Crystal record: Sn2Ge7Pb3 (P3m1)

This crystal was modelled from Sn2Ge7Si3 (P3m1; itself made from Ge by substitution) by replacing Si by Pb.

We optimised the atoms and lattice with plane-wave PBE in VASP, keeping the symmetry. We then ran r2SCAN+rVV10 (VASP) on the result. For comparison we relaxed it with the machine-learned potential MACE-MPA-0.

Computing times, on virtual CPUs of a shared server
Method | k-points | One run
PBE (VASP) | 9×9×2 | 2.3 min on 8 CPUs
r2SCAN+rVV10 (VASP) | 9×9×2 | 21 min on 4 CPUs
MACE-MPA-0 | n/a | under 1 s on 1 CPU
One run is the wall time to compute the 12-atom cell from scratch, at fixed geometry with those k-points, plus any analysis of its bands, orbitals and charges, which differs between methods.

A machine-learned potential finds that this structure, once disturbed, distorts and gains at least 14 meV per atom. The density of states is a broadened average over interpolated bands, and can be 20% or more from the value at the Fermi level itself.

The crystal is trigonal, P3m1 (No. 156), with a = 4.386 Å, c = 21.984 Å. Its sites are Pb 1b (1/3, 2/3, 0.6766), 1b (1/3, 2/3, 0.1510), 1b (1/3, 2/3, 0.0128); Ge 1a (0, 0, 0.9668), 1b (1/3, 2/3, 0.8029), 1a (0, 0, 0.6299), 1b (1/3, 2/3, 0.4831), 1a (0, 0, 0.5151), 1b (1/3, 2/3, 0.3680), 1a (0, 0, 0.3364); Sn 1a (0, 0, 0.8439), 1a (0, 0, 0.2135).

At 0 K, MACE-MPA-0 finds no imaginary vibration in a supercell of 48 atoms. In PBE it is unstable against its elements.

Property | Method and value
Formation energy (eV/atom) | PBE gives 0.201, MACE-MPA-0 gives 0.166
Volume per atom (Å³) | PBE gives 30.52, MACE-MPA-0 gives 29.63
Bulk modulus (GPa) | MACE-MPA-0 gives 43
Density of states within 0.4 eV of E_F (states/eV per atom) | PBE gives 0.26, r2SCAN+rVV10 gives 0.22

It has no band gap in PBE.